B5N2P2As (I-4m2)

The starting structure is that of BP (F-43m), with 2/5 of the P replaced by N and 1/5 of the P replaced by As in one ordered arrangement.

Method
We optimised the atoms and lattice with plane-wave HSE06 in VASP, keeping the symmetry. For comparison we relaxed it with r2SCAN (VASP) and the machine-learned potential MACE-MPA-0.

Computing times, on virtual CPUs of a shared AMD EPYC server
Method | k-points | One run
HSE06 (VASP) | 5×5×5 | 7.1 min on 12 CPUs
r2SCAN (VASP) | 8×8×8 | 2.6 min on 1 CPU
TASK (VASP) | 8×8×8 | 2.1 min on 1 CPU
TPSS (VASP) | 8×8×8 | 4 min on 1 CPU
r2SCAN50 (VASP) | 4×4×4 | 10 min on 2 CPUs
MACE-MPA-0 | n/a | under 1 s on 1 CPU
One run is the wall time to compute the 10-atom cell from scratch, at fixed geometry with those k-points, plus any analysis of its bands, orbitals and charges, which differs between methods. Semilocal runs correct the energies, forces and stresses of HSE06 (VASP) for a coarse k-mesh, and a single run's time leaves them out.

The formation energy's elemental references include orthorhombic P. The HSE06 k-mesh is coarse, which can put its gap about 0.05 eV off.

Structure
data_B5N2P2As
_symmetry_space_group_name_H-M 'I-4m2'
_symmetry_Int_Tables_number 119
_cell_length_a 2.989
_cell_length_b 2.989
_cell_length_c 21.261
_cell_angle_alpha 90
_cell_angle_beta 90
_cell_angle_gamma 90
loop_
_atom_site_label
_atom_site_fract_x
_atom_site_fract_y
_atom_site_fract_z
B1 0 0 0.3899
B2 0 0 0
B3 0 0 0.1893
N1 0 0.5 0.1499
P1 0.5 0 0.0544
As1 0.5 0 0.25

Properties
Property | Method and value
Band gap (eV) | HSE06 gives 1.04, r2SCAN gives 0.48
Formation energy (eV/atom) | HSE06 gives −0.177, r2SCAN gives −0.193, MACE-MPA-0 gives −0.149
Volume per atom (Å³) | HSE06 gives 9.50, r2SCAN gives 9.64, MACE-MPA-0 gives 9.74
Bulk modulus (GPa) | MACE-MPA-0 gives 190

In HSE06 the gap is direct; the valence edge is mainly B p and As p; the conduction edge is mainly B p and N s. r2SCAN50 typically makes a semiconductor's gap 2.2 eV too wide. The hybrid r2SCAN50 in the program VASP disagrees on the band gap, giving 3.48 eV. The tight-binding model GFN1-xTB disagrees on the band gap, giving 2.19 eV.

Stability
At 0 K, PBEsol in the program VASP finds no imaginary vibration at the zone centre.